Relaxed structures: Cs2PdTe2

Films of Cs2PdTe2 with (100) faces were cut to different thicknesses. Each has the bulk's composition, and bare surfaces. Indices refer to the conventional cell of the ordered crystal (Immm). The in-plane lattice was held at the bulk's, and all atoms relaxed.

Cs2PdTe2 (Immm), relaxed in r2SCAN+rVV10:
{"group": "Immm", "cell": {"a": 4.066, "b": 8.314, "c": 11.172}, "sites": [["Cs", "4i", 0, 0, 0.3037], ["Pd", "2b", 0, 0.5, 0.5], ["Te", "4g", 0, 0.2075, 0]]}

The (100) surface of Cs2PdTe2 (Immm), 4.1 Å film, relaxed in r2SCAN:
10
Lattice="8.4336 0 0 0 11.3075 0 0 0 15.0337" pbc="T T F"
Pd 0 0 6.149
Cs 4.217 2.654 6.067
Cs 4.217 8.654 6.067
Te 2.281 5.654 7.346
Te 6.153 5.654 7.346
Te 1.936 0 7.687
Te 6.497 0 7.687
Pd 4.217 5.654 8.885
Cs 0 3 8.967
Cs 0 8.308 8.967

The (100) surface of Cs2PdTe2 (Immm), 4.1 Å film, relaxed in PBEsol:
10
Lattice="8.1872 0 0 0 11.1279 0 0 0 15.0337" pbc="T T F"
Cs 4.094 2.659 6.074
Cs 4.094 8.469 6.074
Pd 0 0 6.631
Te 1.957 5.564 7.117
Te 6.231 5.564 7.117
Te 2.137 0 7.917
Te 6.05 0 7.917
Pd 4.094 5.564 8.403
Cs 0 2.905 8.959
Cs 0 8.223 8.959

The (100) surface of Cs2PdTe2 (Immm), 4.1 Å film, relaxed in r2SCAN+rVV10:
10
Lattice="8.3144 0 0 0 11.1726 0 0 0 15.0337" pbc="T T F"
Cs 4.157 2.608 6.026
Cs 4.157 8.565 6.026
Pd 0 0 6.312
Te 2.182 5.586 7.232
Te 6.132 5.586 7.232
Te 1.975 0 7.802
Te 6.34 0 7.802
Pd 4.157 5.586 8.721
Cs 0 2.978 9.008
Cs 0 8.194 9.008

The (100) surface of Cs2PdTe2 (Immm), 6.1 Å film, relaxed in r2SCAN:
15
Lattice="8.4336 0 0 0 11.3075 0 0 0 17.0674" pbc="T T F"
Cs 4.217 2.216 6.148
Cs 4.217 9.091 6.148
Te 2.753 5.654 6.33
Te 5.681 5.654 6.33
Pd 0 0 7.095
Te 2.155 0 8.534
Te 6.279 0 8.534
Cs 0 3.413 8.534
Pd 4.217 5.654 8.534
Cs 0 7.895 8.534
Pd 0 0 9.973
Te 2.753 5.654 10.738
Te 5.681 5.654 10.738
Cs 4.217 2.216 10.919
Cs 4.217 9.091 10.919

The (100) surface of Cs2PdTe2 (Immm), 6.1 Å film, relaxed in PBEsol:
15
Lattice="8.1872 0 0 0 11.1279 0 0 0 17.0674" pbc="T T F"
Cs 4.094 2.184 6.173
Cs 4.094 8.944 6.173
Te 2.645 5.564 6.354
Te 5.542 5.564 6.354
Pd 0 0 7.115
Te 2.148 0 8.534
Te 6.039 0 8.534
Cs 0 3.321 8.534
Pd 4.094 5.564 8.534
Cs 0 7.806 8.534
Pd 0 0 9.952
Te 2.645 5.564 10.713
Te 5.542 5.564 10.713
Cs 4.094 2.184 10.894
Cs 4.094 8.944 10.894

The (100) surface of Cs2PdTe2 (Immm), 6.1 Å film, relaxed in r2SCAN+rVV10:
15
Lattice="8.3144 0 0 0 11.1726 0 0 0 17.0674" pbc="T T F"
Cs 4.157 2.179 6.138
Cs 4.157 8.994 6.138
Te 2.689 5.586 6.34
Te 5.625 5.586 6.34
Pd 0 0 7.09
Te 2.141 0 8.534
Te 6.174 0 8.534
Cs 0 3.393 8.534
Pd 4.157 5.586 8.534
Cs 0 7.779 8.534
Pd 0 0 9.977
Te 2.689 5.586 10.727
Te 5.625 5.586 10.727
Cs 4.157 2.179 10.93
Cs 4.157 8.994 10.93

The (100) surface of Cs2PdTe2 (Immm), 8.1 Å film, relaxed in r2SCAN:
20
Lattice="8.4336 0 0 0 11.3075 0 0 0 19.1011" pbc="T T F"
Cs 4.217 2.253 5.96
Cs 4.217 9.055 5.96
Te 2.828 5.654 6.849
Te 5.606 5.654 6.849
Pd 0 0 7.067
Te 2.214 0 8.241
Te 6.22 0 8.241
Cs 0 3.309 8.459
Cs 0 7.999 8.459
Pd 4.217 5.654 9.111
Pd 0 0 9.99
Cs 4.217 2.345 10.642
Cs 4.217 8.962 10.642
Te 2.003 5.654 10.86
Te 6.43 5.654 10.86
Pd 4.217 5.654 12.034
Te 1.389 0 12.252
Te 7.045 0 12.252
Cs 0 3.401 13.141
Cs 0 7.906 13.141

The (100) surface of Cs2PdTe2 (Immm), 8.1 Å film, relaxed in PBEsol:
20
Lattice="8.1872 0 0 0 11.1279 0 0 0 19.1011" pbc="T T F"
Cs 4.094 2.234 6.012
Cs 4.094 8.894 6.012
Te 2.708 5.564 6.882
Te 5.479 5.564 6.882
Pd 0 0 7.138
Te 2.212 0 8.294
Te 5.976 0 8.294
Cs 0 3.232 8.448
Cs 0 7.896 8.448
Pd 4.094 5.564 9.103
Pd 0 0 9.999
Cs 4.094 2.332 10.653
Cs 4.094 8.796 10.653
Te 1.882 5.564 10.807
Te 6.305 5.564 10.807
Pd 4.094 5.564 11.963
Te 1.386 0 12.219
Te 6.801 0 12.219
Cs 0 3.33 13.089
Cs 0 7.798 13.089

The (100) surface of Cs2PdTe2 (Immm), 8.1 Å film, relaxed in r2SCAN+rVV10:
20
Lattice="8.3144 0 0 0 11.1726 0 0 0 19.1011" pbc="T T F"
Cs 4.157 2.223 5.939
Cs 4.157 8.95 5.939
Te 2.769 5.586 6.867
Te 5.545 5.586 6.867
Pd 0 0 7.041
Te 2.196 0 8.237
Te 6.118 0 8.237
Cs 0 3.272 8.476
Cs 0 7.9 8.476
Pd 4.157 5.586 9.128
Pd 0 0 9.973
Cs 4.157 2.314 10.625
Cs 4.157 8.859 10.625
Te 1.961 5.586 10.864
Te 6.353 5.586 10.864
Pd 4.157 5.586 12.06
Te 1.388 0 12.235
Te 6.926 0 12.235
Cs 0 3.364 13.162
Cs 0 7.809 13.162
